Sr2CaZr2O7 (I4mm)

This crystal was built from Sr2CaTi2O7 (I4mm; itself made from Sr3Ti2O7 by substitution) by replacing Ti by Zr.

The geometry is from PBE (VASP, 520 eV cutoff) under symmetry constraints. Single-point runs followed with r2SCAN (VASP). Values from the machine-learned potential SevenNet-0 follow a separate relaxation.

Computing times, on virtual CPUs of a shared server
Method | k-points | One run
PBE (VASP) | 6×6×6 | 4.2 min on 2 CPUs
r2SCAN (VASP) | 6×6×6 | 3.9 min on 8 CPUs
SevenNet-0 | n/a | under 1 s on 1 CPU
One run is the wall time to compute the 12-atom cell from scratch, at fixed geometry with those k-points, plus any analysis of its bands, orbitals and charges, which differs between methods.

A machine-learned potential finds that this structure, once disturbed, distorts and gains at least 54 meV per atom.

The crystal is tetragonal (I4mm). Its primitive cell in fractional coordinates:
a, b, c = 4.161, 4.161, 10.782 Å; α, β, γ = 101.12°, 78.88°, 90°
O 0.3998 0.1002 0.2004
O 0.7961 0.2039 0.4077
O 0.9996 0.0004 0.0009
O 0.1008 0.3992 0.7985
O 0.6008 0.8992 0.7985
O 0.8998 0.6002 0.2004
O 0.2008 0.7992 0.5985
Ca 0.6875 0.3125 0.625
Zr 0.1025 0.8975 0.7951
Zr 0.8983 0.1017 0.2035
Sr 0.3131 0.6869 0.3737
Sr 0.5011 0.4989 0.9977

Zr has 6 O at 2.04 to 2.14 Å.

Band gap (eV): PBE gives 3.14, r2SCAN gives 3.65
Formation energy (eV/atom): PBE gives −3.173, SevenNet-0 gives −3.133
Volume per atom (Å³): PBE gives 14.96, SevenNet-0 gives 15.15
Harmonic-mean electron mass (m_e): PBE gives 0.542
Harmonic-mean hole mass (m_e): PBE gives 1.40

In PBE the gap is indirect; the valence edge is mainly O p; the conduction edge is mainly Zr d.

At 0 K, SevenNet-0 finds it unstable, with imaginary vibration at the zone centre (down to 131i cm⁻¹).